Crystal record: Zr6Ni2LiCu3Al6 (P-6)

This crystal was built from Zr3NiCu2Al3 (P-62m) by replacing 25% of the Cu by Li in an ordered pattern.

How was it computed?
VASP relaxed the cell in r2SCAN, with PBE PAW potentials (Li_sv, Al, Ni, Cu, Zr_sv), a 520 eV cutoff, Gaussian smearing of 0.1 eV. A copy was also relaxed with PBEsol (VASP) and the machine-learned potential MACE-MPA-0.

Computing times, on virtual CPUs of a shared Intel Xeon server
Method | k-points | One run
r2SCAN (VASP) | 6×6×4 | not given
r2SCAN (GPAW) | 6×6×4 | 14 min on 8 CPUs
PBEsol (VASP) | 6×6×4 | not given
MACE-MPA-0 | n/a | under 1 s on 1 CPU
One run is the wall time to compute the 18-atom cell from scratch, at fixed geometry with those k-points, plus any analysis of its bands, orbitals and charges, which differs between methods.

The properties listed below are for a state with no moment on Ni. The density of states is a broadened average over interpolated bands, and can be 20% or more from the value at the Fermi level itself.

What does the calculation predict?
Property | Method and value
Formation energy (eV/atom) | r2SCAN gives −0.502, PBEsol gives −0.469, MACE-MPA-0 gives −0.464
Volume per atom (Å³) | r2SCAN gives 16.43, PBEsol gives 16.13, MACE-MPA-0 gives 16.49
Bulk modulus (GPa) | MACE-MPA-0 gives 113
Density of states within 0.4 eV of E_F (states/eV per atom) | r2SCAN gives 0.53, PBEsol gives 0.60

It has no band gap in r2SCAN.

What is known of its stability?
At 0 K, MACE-MPA-0 finds no imaginary vibration in a supercell of 72 atoms.

Where are the atoms?
{"space_group": "P-6 (No. 174)", "abc_angstrom": [6.526, 6.526, 8.018], "angles": [90, 90, 120], "sites": [["Al", "3j", 0.007, 0.2423, 0], ["Al", "3k", 0.243, 0.0006, 0.5], ["Ni", "2g", 0, 0, 0.2521], ["Li", "1e", 0.6667, 0.3333, 0], ["Cu", "1f", 0.6667, 0.3333, 0.5], ["Cu", "1c", 0.3333, 0.6667, 0], ["Cu", "1d", 0.3333, 0.6667, 0.5], ["Zr", "6l", 0.0031, 0.596, 0.2545]]}